Monoclinic LiBiZr2O6 from first principles

The starting structure is that of PbTiO3 (I4/m), with Pb replaced by equal parts of Li and Bi and Ti replaced by Zr in one ordered arrangement.

The geometry is from PBEsol (VASP, 520 eV cutoff) under symmetry constraints. Single-point runs followed with the hybrid HSE06@PBE (GPAW). Values from the machine-learned potential MACE-MPA-0 follow a separate relaxation.

Computing times, on virtual CPUs of a shared server
Method | k-points | One run
PBEsol (VASP) | 5×5×5 | not given
r2SCAN (VASP) | 5×5×5 | not given
HSE06@PBE (GPAW) | 3×3×3 | 17 min on 8 CPUs
MACE-MPA-0 | n/a | under 1 s on 1 CPU
One run is the wall time to compute the 20-atom cell from scratch, at fixed geometry with those k-points, plus any analysis of its bands, orbitals and charges, which differs between methods.

A machine-learned potential finds that this structure, once disturbed, distorts and gains at least 87 meV per atom. The HSE06@PBE k-mesh misses a band edge, which was reached by a step of 0.09 eV along the PBEsol bands. Spin-orbit coupling is left out of the properties listed below, though the crystal holds Bi.

The crystal is monoclinic, C2/m (No. 12), with a = 17.108 Å, b = 3.702 Å, c = 11.269 Å, β = 127.8°. Its sites are Li 4i (0.2894, 0, 0.6235); O 4i (0.5103, 0, 0.3924), 4i (0.1135, 0, 0.6639), 4i (0.2140, 0, 0.2776), 4i (0.0691, 0, 0.9018), 4i (0.2896, 0, 0.1194), 4i (0.1496, 0, 0.4708); Zr 4i (0.3526, 0, 0.3746), 4i (0.0010, 0, 0.3153); Bi 4i (0.6800, 0, 0.0451).

Property | Method and value
Band gap (eV) | PBEsol gives 2.55, HSE06@PBE gives 3.91
Formation energy (eV/atom) | PBEsol gives −2.567, MACE-MPA-0 gives −2.587
Volume per atom (Å³) | PBEsol gives 14.09, MACE-MPA-0 gives 15.24

In PBEsol the gap is indirect; the valence edge is mainly O p; the conduction edge is mainly Bi p.

At 0 K, MACE-MPA-0 finds it unstable, with imaginary vibration at the zone centre (down to 104i cm⁻¹).